Relaxed structures: K3Ag3P2

In K3Ag3P2, a fraction x of the P atoms was replaced by As. Every composition used one cell of 8 atoms with 2 of these sites, and the atoms and the lattice relaxed.

K3Ag3P2 (R-3m), relaxed in LDA (VASP):
{"group": "R-3m", "cell": {"a": 5.764, "c": 20.259}, "sites": [["Ag", "9d", 0, 0.5, 0.5], ["K", "3a", 0, 0, 0], ["K", "6c", 0, 0, 0.4074], ["P", "6c", 0, 0, 0.2531]]}

K3Ag3AsP (R3m), relaxed in PBEsol (our DFT code):
{"group": "R3m", "cell": {"a": 5.905, "c": 20.838}, "sites": [["Ag", "9b", 0.1671, 0.3342, 0.8352], ["As", "3a", 0, 0, 0.7455], ["K", "3a", 0, 0, 0.4067], ["K", "3a", 0, 0, 0.5906], ["K", "3a", 0, 0, 0.9996], ["P", "3a", 0, 0, 0.252]]}

K3Ag3AsP (R3m), relaxed in LDA (VASP):
{"group": "R3m", "cell": {"a": 5.783, "c": 20.562}, "sites": [["Ag", "9b", 0.0006, 0.5003, 0.4981], ["As", "3a", 0, 0, 0.2561], ["K", "3a", 0, 0, 0.0007], ["K", "3a", 0, 0, 0.4098], ["K", "3a", 0, 0, 0.5927], ["P", "3a", 0, 0, 0.7464]]}

K3Ag3AsP (R3m), relaxed in r2SCAN+D4 (our DFT code):
{"group": "R3m", "cell": {"a": 5.914, "c": 21.052}, "sites": [["Ag", "9b", 0.1671, 0.3342, 0.8352], ["As", "3a", 0, 0, 0.7451], ["K", "3a", 0, 0, 0.4062], ["K", "3a", 0, 0, 0.5912], ["K", "3a", 0, 0, 0.9995], ["P", "3a", 0, 0, 0.2525]]}

K3Ag3As2 (R-3m), relaxed in r2SCAN+D4 (our DFT code):
{"group": "R-3m", "cell": {"a": 5.934, "c": 21.374}, "sites": [["Ag", "9d", 0, 0.5, 0.5], ["As", "6c", 0, 0, 0.2554], ["K", "3a", 0, 0, 0], ["K", "6c", 0, 0, 0.4086]]}
